Relaxed structures: RhNiAl2

Films of RhNiAl2 with (110) faces were cut to different thicknesses. Each has the bulk's composition, and bare surfaces. The in-plane lattice was held at the bulk's, and all atoms relaxed.

The (110) surface of RhNiAl2 (Fm-3m), 4.1 Å film, relaxed in r2SCAN:
8
Lattice="4.1468 0 0 0 5.8645 0 0 0 15.0711" pbc="T T F"
Rh 2.073 0 6.524
Al 0 1.505 6.471
Al 0 4.36 6.471
Ni 2.073 2.932 6.639
Ni 0 0 8.432
Rh 0 2.932 8.547
Al 2.073 1.427 8.6
Al 2.073 4.437 8.6

The (110) surface of RhNiAl2 (Fm-3m), 4.1 Å film, relaxed in PBEsol:
8
Lattice="4.1417 0 0 0 5.8572 0 0 0 15.0711" pbc="T T F"
Al 0 1.495 6.448
Al 0 4.362 6.448
Rh 2.071 0 6.55
Ni 2.071 2.929 6.644
Ni 0 0 8.427
Rh 0 2.929 8.521
Al 2.071 1.434 8.623
Al 2.071 4.424 8.623

The (110) surface of RhNiAl2 (Fm-3m), 8.3 Å film, relaxed in r2SCAN:
16
Lattice="4.1468 0 0 0 5.8645 0 0 0 19.2133" pbc="T T F"
Al 0 1.489 6.401
Al 0 4.376 6.401
Rh 2.073 0 6.572
Ni 2.073 2.932 6.635
Al 2.073 1.453 8.545
Al 2.073 4.412 8.545
Ni 0 0 8.607
Rh 0 2.932 8.619
Rh 2.073 0 10.595
Ni 2.073 2.932 10.606
Al 0 1.479 10.668
Al 0 4.385 10.668
Ni 0 0 12.578
Rh 0 2.932 12.642
Al 2.073 1.444 12.812
Al 2.073 4.421 12.812

The (110) surface of RhNiAl2 (Fm-3m), 8.3 Å film, relaxed in PBEsol:
16
Lattice="4.1417 0 0 0 5.8572 0 0 0 19.2133" pbc="T T F"
Al 0 1.482 6.4
Al 0 4.375 6.4
Rh 2.071 0 6.581
Ni 2.071 2.929 6.642
Ni 0 0 8.61
Al 2.071 1.451 8.554
Rh 0 2.929 8.612
Al 2.071 4.406 8.554
Rh 2.071 0 10.602
Ni 2.071 2.929 10.603
Al 0 1.478 10.659
Al 0 4.38 10.659
Ni 0 0 12.571
Rh 0 2.929 12.632
Al 2.071 1.447 12.813
Al 2.071 4.41 12.813

The (110) surface of RhNiAl2 (Fm-3m), 12.4 Å film, relaxed in r2SCAN:
24
Lattice="4.1468 0 0 0 5.8645 0 0 0 23.3555" pbc="T T F"
Al 0 1.485 6.407
Al 0 4.379 6.407
Rh 2.073 0 6.577
Ni 2.073 2.932 6.639
Al 2.073 1.453 8.549
Al 2.073 4.411 8.549
Ni 0 0 8.608
Rh 0 2.932 8.625
Rh 2.073 0 10.65
Al 0 1.462 10.644
Ni 2.073 2.932 10.639
Al 0 4.403 10.644
Ni 0 0 12.717
Al 2.073 1.47 12.712
Rh 0 2.932 12.706
Al 2.073 4.394 12.712
Rh 2.073 0 14.731
Ni 2.073 2.932 14.747
Al 0 1.479 14.806
Al 0 4.386 14.806
Ni 0 0 16.716
Rh 0 2.932 16.779
Al 2.073 1.447 16.948
Al 2.073 4.418 16.948

The (110) surface of RhNiAl2 (Fm-3m), 12.4 Å film, relaxed in PBEsol:
24
Lattice="4.1417 0 0 0 5.8572 0 0 0 23.3555" pbc="T T F"
Al 0 1.48 6.405
Al 0 4.377 6.405
Rh 2.071 0 6.587
Ni 2.071 2.929 6.647
Ni 0 0 8.611
Al 2.071 1.452 8.557
Rh 0 2.929 8.623
Al 2.071 4.405 8.557
Al 0 1.461 10.644
Ni 2.071 2.929 10.639
Al 0 4.397 10.644
Rh 2.071 0 10.65
Ni 0 0 12.717
Al 2.071 1.468 12.711
Rh 0 2.929 12.705
Al 2.071 4.389 12.711
Rh 2.071 0 14.732
Ni 2.071 2.929 14.744
Al 0 1.476 14.798
Al 0 4.381 14.798
Ni 0 0 16.709
Rh 0 2.929 16.769
Al 2.071 1.449 16.95
Al 2.071 4.409 16.95

The (110) surface of RhNiAl2 (Fm-3m), 16.6 Å film, relaxed in r2SCAN:
32
Lattice="4.1468 0 0 0 5.8645 0 0 0 27.4977" pbc="T T F"
Al 0 1.488 6.401
Al 0 4.377 6.401
Rh 2.073 0 6.575
Ni 2.073 2.932 6.636
Al 2.073 1.455 8.548
Al 2.073 4.41 8.548
Ni 0 0 8.604
Rh 0 2.932 8.617
Rh 2.073 0 10.635
Al 0 1.466 10.645
Ni 2.073 2.932 10.632
Al 0 4.399 10.645
Ni 0 0 12.711
Al 2.073 1.467 12.713
Rh 0 2.932 12.709
Al 2.073 4.398 12.713
Rh 2.073 0 14.788
Al 0 1.465 14.785
Ni 2.073 2.932 14.787
Al 0 4.399 14.785
Ni 0 0 16.866
Al 2.073 1.467 16.853
Rh 0 2.932 16.863
Al 2.073 4.398 16.853
Rh 2.073 0 18.881
Ni 2.073 2.932 18.894
Al 0 1.477 18.95
Al 0 4.387 18.95
Ni 0 0 20.862
Rh 0 2.932 20.923
Al 2.073 1.444 21.097
Al 2.073 4.42 21.097

The (110) surface of RhNiAl2 (Fm-3m), 16.6 Å film, relaxed in PBEsol:
32
Lattice="4.1417 0 0 0 5.8572 0 0 0 27.4977" pbc="T T F"
Al 0 1.483 6.401
Al 0 4.374 6.401
Rh 2.071 0 6.587
Ni 2.071 2.929 6.645
Ni 0 0 8.609
Al 2.071 1.454 8.557
Rh 0 2.929 8.617
Al 2.071 4.403 8.557
Rh 2.071 0 10.639
Al 0 1.465 10.647
Ni 2.071 2.929 10.634
Al 0 4.392 10.647
Ni 0 0 12.71
Al 2.071 1.466 12.714
Rh 0 2.929 12.712
Al 2.071 4.392 12.714
Rh 2.071 0 14.786
Al 0 1.463 14.784
Ni 2.071 2.929 14.787
Al 0 4.394 14.784
Ni 0 0 16.863
Al 2.071 1.463 16.851
Rh 0 2.929 16.859
Al 2.071 4.394 16.851
Rh 2.071 0 18.881
Al 0 1.474 18.94
Ni 2.071 2.929 18.889
Al 0 4.383 18.94
Ni 0 0 20.853
Rh 0 2.929 20.91
Al 2.071 1.445 21.096
Al 2.071 4.412 21.096
